Relaxed structures: Zn3S2Se

In Zn3S2Se at 2 GPa, every Zn atom was replaced by Mg, Cd or Hg. Each began in the structure of Zn3S2Se, and the atoms and the lattice relaxed at 2 GPa within its symmetry.

Zn3S2Se (P63mc), at 2 GPa, relaxed in r2SCAN (VASP):
{"group": "P6_3mc", "cell": {"a": 3.835, "c": 18.921}, "sites": [["S", "2b", "1/3", "2/3", 0.4562], ["S", "2b", "1/3", "2/3", 0.7941], ["Se", "2b", "1/3", "2/3", 0.1239], ["Zn", "2b", "1/3", "2/3", 0.3335], ["Zn", "2b", "1/3", "2/3", 0.672], ["Zn", "2b", "1/3", "2/3", 0.9953]]}

Zn3S2Se (P63mc), at 2 GPa, relaxed in optB86b-vdW (VASP):
{"group": "P6_3mc", "cell": {"a": 3.844, "c": 19.001}, "sites": [["S", "2b", "1/3", "2/3", 0.4561], ["S", "2b", "1/3", "2/3", 0.7942], ["Se", "2b", "1/3", "2/3", 0.1237], ["Zn", "2b", "1/3", "2/3", 0.3335], ["Zn", "2b", "1/3", "2/3", 0.6723], ["Zn", "2b", "1/3", "2/3", 0.9952]]}

Zn3S2Se (P63mc), at 2 GPa, relaxed in SCAN (VASP):
{"group": "P6_3mc", "cell": {"a": 3.821, "c": 18.881}, "sites": [["S", "2b", "1/3", "2/3", 0.4561], ["S", "2b", "1/3", "2/3", 0.7939], ["Se", "2b", "1/3", "2/3", 0.1238], ["Zn", "2b", "1/3", "2/3", 0.3334], ["Zn", "2b", "1/3", "2/3", 0.6722], ["Zn", "2b", "1/3", "2/3", 0.9956]]}

Zn3S2Se (P63mc), at 2 GPa, relaxed in LDA (SIESTA):
{"group": "P6_3mc", "cell": {"a": 3.799, "c": 18.747}, "sites": [["S", "2b", "1/3", "2/3", 0.4562], ["S", "2b", "1/3", "2/3", 0.7945], ["Se", "2b", "1/3", "2/3", 0.1235], ["Zn", "2b", "1/3", "2/3", 0.3335], ["Zn", "2b", "1/3", "2/3", 0.6726], ["Zn", "2b", "1/3", "2/3", 0.9947]]}

Mg3S2Se (P63mc), at 2 GPa, relaxed in r2SCAN (VASP):
{"group": "P6_3mc", "cell": {"a": 4.043, "c": 19.462}, "sites": [["Mg", "2b", "1/3", "2/3", 0.3325], ["Mg", "2b", "1/3", "2/3", 0.6711], ["Mg", "2b", "1/3", "2/3", 0.9937], ["S", "2b", "1/3", "2/3", 0.4572], ["S", "2b", "1/3", "2/3", 0.7957], ["Se", "2b", "1/3", "2/3", 0.1248]]}

Mg3S2Se (P63mc), at 2 GPa, relaxed in PBEsol (GPAW):
{"group": "P6_3mc", "cell": {"a": 4.048, "c": 19.348}, "sites": [["Mg", "2b", "1/3", "2/3", 0.3322], ["Mg", "2b", "1/3", "2/3", 0.6711], ["Mg", "2b", "1/3", "2/3", 0.993], ["S", "2b", "1/3", "2/3", 0.4575], ["S", "2b", "1/3", "2/3", 0.7964], ["Se", "2b", "1/3", "2/3", 0.1248]]}

Mg3S2Se (P63mc), at 2 GPa, relaxed in TM (VASP):
{"group": "P6_3mc", "cell": {"a": 4.031, "c": 19.384}, "sites": [["Mg", "2b", "1/3", "2/3", 0.3324], ["Mg", "2b", "1/3", "2/3", 0.6713], ["Mg", "2b", "1/3", "2/3", 0.9934], ["S", "2b", "1/3", "2/3", 0.4572], ["S", "2b", "1/3", "2/3", 0.796], ["Se", "2b", "1/3", "2/3", 0.1246]]}

Mg3S2Se (P63mc), at 2 GPa, relaxed in LDA (SIESTA):
{"group": "P6_3mc", "cell": {"a": 4.044, "c": 19.228}, "sites": [["Mg", "2b", "1/3", "2/3", 0.3319], ["Mg", "2b", "1/3", "2/3", 0.6709], ["Mg", "2b", "1/3", "2/3", 0.9927], ["S", "2b", "1/3", "2/3", 0.4577], ["S", "2b", "1/3", "2/3", 0.7967], ["Se", "2b", "1/3", "2/3", 0.1251]]}

Cd3S2Se (P63mc), at 2 GPa, relaxed in r2SCAN (VASP):
{"group": "P6_3mc", "cell": {"a": 4.178, "c": 20.432}, "sites": [["Cd", "2b", "1/3", "2/3", 0.3331], ["Cd", "2b", "1/3", "2/3", 0.6714], ["Cd", "2b", "1/3", "2/3", 0.995], ["S", "2b", "1/3", "2/3", 0.4568], ["S", "2b", "1/3", "2/3", 0.7948], ["Se", "2b", "1/3", "2/3", 0.1238]]}

Cd3S2Se (P63mc), at 2 GPa, relaxed in PBEsol (GPAW):
{"group": "P6_3mc", "cell": {"a": 4.13, "c": 20.232}, "sites": [["Cd", "2b", "1/3", "2/3", 0.3331], ["Cd", "2b", "1/3", "2/3", 0.6717], ["Cd", "2b", "1/3", "2/3", 0.995], ["S", "2b", "1/3", "2/3", 0.4568], ["S", "2b", "1/3", "2/3", 0.7948], ["Se", "2b", "1/3", "2/3", 0.1237]]}

Cd3S2Se (P63mc), at 2 GPa, relaxed in TM (VASP):
{"group": "P6_3mc", "cell": {"a": 4.164, "c": 20.323}, "sites": [["Cd", "2b", "1/3", "2/3", 0.3329], ["Cd", "2b", "1/3", "2/3", 0.6715], ["Cd", "2b", "1/3", "2/3", 0.9948], ["S", "2b", "1/3", "2/3", 0.4569], ["S", "2b", "1/3", "2/3", 0.7951], ["Se", "2b", "1/3", "2/3", 0.1237]]}

Cd3S2Se (P63mc), at 2 GPa, relaxed in LDA (SIESTA):
{"group": "P6_3mc", "cell": {"a": 4.102, "c": 20.114}, "sites": [["Cd", "2b", "1/3", "2/3", 0.3332], ["Cd", "2b", "1/3", "2/3", 0.6723], ["Cd", "2b", "1/3", "2/3", 0.9945], ["S", "2b", "1/3", "2/3", 0.4566], ["S", "2b", "1/3", "2/3", 0.7951], ["Se", "2b", "1/3", "2/3", 0.1234]]}

Hg3S2Se (P63mc), at 2 GPa, relaxed in r2SCAN (VASP):
{"group": "P6_3mc", "cell": {"a": 4.207, "c": 20.695}, "sites": [["Hg", "2b", "1/3", "2/3", 0.3332], ["Hg", "2b", "1/3", "2/3", 0.6719], ["Hg", "2b", "1/3", "2/3", 0.9952], ["S", "2b", "1/3", "2/3", 0.4567], ["S", "2b", "1/3", "2/3", 0.7945], ["Se", "2b", "1/3", "2/3", 0.1235]]}

Hg3S2Se (P63mc), at 2 GPa, relaxed in PBEsol (GPAW):
{"group": "P6_3mc", "cell": {"a": 4.18, "c": 20.533}, "sites": [["Hg", "2b", "1/3", "2/3", 0.3331], ["Hg", "2b", "1/3", "2/3", 0.672], ["Hg", "2b", "1/3", "2/3", 0.995], ["S", "2b", "1/3", "2/3", 0.4568], ["S", "2b", "1/3", "2/3", 0.7947], ["Se", "2b", "1/3", "2/3", 0.1235]]}

Hg3S2Se (P63mc), at 2 GPa, relaxed in optB86b-vdW (VASP):
{"group": "P6_3mc", "cell": {"a": 4.209, "c": 20.775}, "sites": [["Hg", "2b", "1/3", "2/3", 0.3333], ["Hg", "2b", "1/3", "2/3", 0.6723], ["Hg", "2b", "1/3", "2/3", 0.9952], ["S", "2b", "1/3", "2/3", 0.4565], ["S", "2b", "1/3", "2/3", 0.7945], ["Se", "2b", "1/3", "2/3", 0.1232]]}

Hg3S2Se (P63mc), at 2 GPa, relaxed in SCAN (VASP):
{"group": "P6_3mc", "cell": {"a": 4.181, "c": 20.594}, "sites": [["Hg", "2b", "1/3", "2/3", 0.3333], ["Hg", "2b", "1/3", "2/3", 0.6718], ["Hg", "2b", "1/3", "2/3", 0.9954], ["S", "2b", "1/3", "2/3", 0.4567], ["S", "2b", "1/3", "2/3", 0.7943], ["Se", "2b", "1/3", "2/3", 0.1235]]}

Hg3S2Se (P63mc), at 2 GPa, relaxed in TM (VASP):
{"group": "P6_3mc", "cell": {"a": 4.194, "c": 20.596}, "sites": [["Hg", "2b", "1/3", "2/3", 0.333], ["Hg", "2b", "1/3", "2/3", 0.6721], ["Hg", "2b", "1/3", "2/3", 0.9949], ["S", "2b", "1/3", "2/3", 0.4568], ["S", "2b", "1/3", "2/3", 0.7949], ["Se", "2b", "1/3", "2/3", 0.1234]]}

Hg3S2Se (P63mc), at 2 GPa, relaxed in LDA (SIESTA):
{"group": "P6_3mc", "cell": {"a": 4.145, "c": 20.299}, "sites": [["Hg", "2b", "1/3", "2/3", 0.333], ["Hg", "2b", "1/3", "2/3", 0.6728], ["Hg", "2b", "1/3", "2/3", 0.9937], ["S", "2b", "1/3", "2/3", 0.4569], ["S", "2b", "1/3", "2/3", 0.7955], ["Se", "2b", "1/3", "2/3", 0.1232]]}
